CrTaS4 (Cmmm)

This crystal was built from CrTaSe4 (Cmmm; itself made from VO2 by substitution) by replacing Se by S.

Method
Structure relaxed by PBEsol in the program VASP. Relaxed separately: the machine-learned potential SevenNet-l3i5.

Computing times, on virtual CPUs of a shared server
Method | k-points | One run
PBEsol (VASP) | 6×6×10 | 3 min on 4 CPUs
SevenNet-l3i5 | n/a | under 1 s on 1 CPU
One run is the wall time to compute the 6-atom cell from scratch, at fixed geometry with those k-points, plus any analysis of its bands, orbitals and charges, which differs between methods.

A machine-learned potential finds that this structure, once disturbed, distorts and gains at least 15 meV per atom. The density of states is a broadened average over interpolated bands, and can be 20% or more from the value at the Fermi level itself. The formation energy's elemental references include the S8 molecule. The spins were started parallel, and another order may lie lower.

Structure
The crystal is orthorhombic (Cmmm). Its primitive cell in extended XYZ format, in Å:
6
Lattice="4.0789 -3.9992 0 4.0789 3.9992 0 0 0 3.3864" pbc="T T T"
Cr 4.079 0 1.693
S 4.079 -1.548 0
S 4.079 1.548 0
S 6.451 0 1.693
S 1.707 0 1.693
Ta 0 0 0

Properties
Property | Method and value
Formation energy (eV/atom) | PBEsol gives −0.755, SevenNet-l3i5 gives −0.711
Spin moment per atom (μB) | PBEsol gives 0.44
Volume per atom (Å³) | PBEsol gives 18.41, SevenNet-l3i5 gives 18.59
Density of states at E_F (states/eV per atom) | PBEsol gives 0.41

It has no band gap in PBEsol, and the states at the Fermi level are mainly Cr d and S p.

Stability
At 0 K, SevenNet-l3i5 finds it unstable, with imaginary vibration at the zone centre (down to 65i cm⁻¹).